Ba4Al (I4/m)

Ba4Al was derived from Ba4Ga (I4/m) by replacing Ga by Al.

The DFT code relaxed the cell in r2SCAN, with the DFT code's soft PAW datasets, plane waves to 500 eV, Gaussian smearing of 0.1 eV. A copy was also relaxed with PBEsol and the machine-learned potential PET-OMAD-S.

Computing times, on virtual CPUs of a shared AMD EPYC server
Method | k-points | One run
r2SCAN | 10×10×10 | 1.8 min on 1 CPU
PBEsol | 10×10×10 | 69 s on 1 CPU
r2SCAN+SOC | 10×10×10 | 2.4 min on 2 CPUs
PET-OMAD-S | n/a | under 1 s on 1 CPU
One run is the wall time to compute the 5-atom cell from scratch, at fixed geometry with those k-points, plus any analysis of its bands, orbitals and charges, which differs between methods.

The density of states is a broadened average over interpolated bands, and can be 20% or more from the value at the Fermi level itself.

Property | r2SCAN | PBEsol | PET-OMAD-S
Formation energy (eV/atom) | −0.084 | −0.069 | −0.052
Volume per atom (Å³) | 52.63 | 47.39 | 47.83
Bulk modulus (GPa) | 11 | 12 | 10
Density of states at E_F (states/eV per atom) | 0.87 | 0.98 | n/a
Shear modulus (GPa) | 6 | 8 | 7
Highest phonon at Γ (cm⁻¹) | n/a | 175 | 182

It has no band gap in r2SCAN.

At 0 K, PBEsol finds no imaginary vibration at the zone centre.

The crystal is tetragonal (I4/m). Its primitive cell in JSON:
{"lattice_angstrom": [[0.0, 0.0, -4.2869], [5.5399, -5.5399, -2.1434], [-5.5399, -5.5399, 2.1434]], "species": ["Al", "Ba", "Ba", "Ba", "Ba"], "fractional": [[0.0, 0.0, 0.0], [0.5602, 0.1861, 0.3065], [0.4398, 0.8139, 0.6935], [0.7463, 0.6935, 0.1861], [0.2537, 0.3065, 0.8139]]}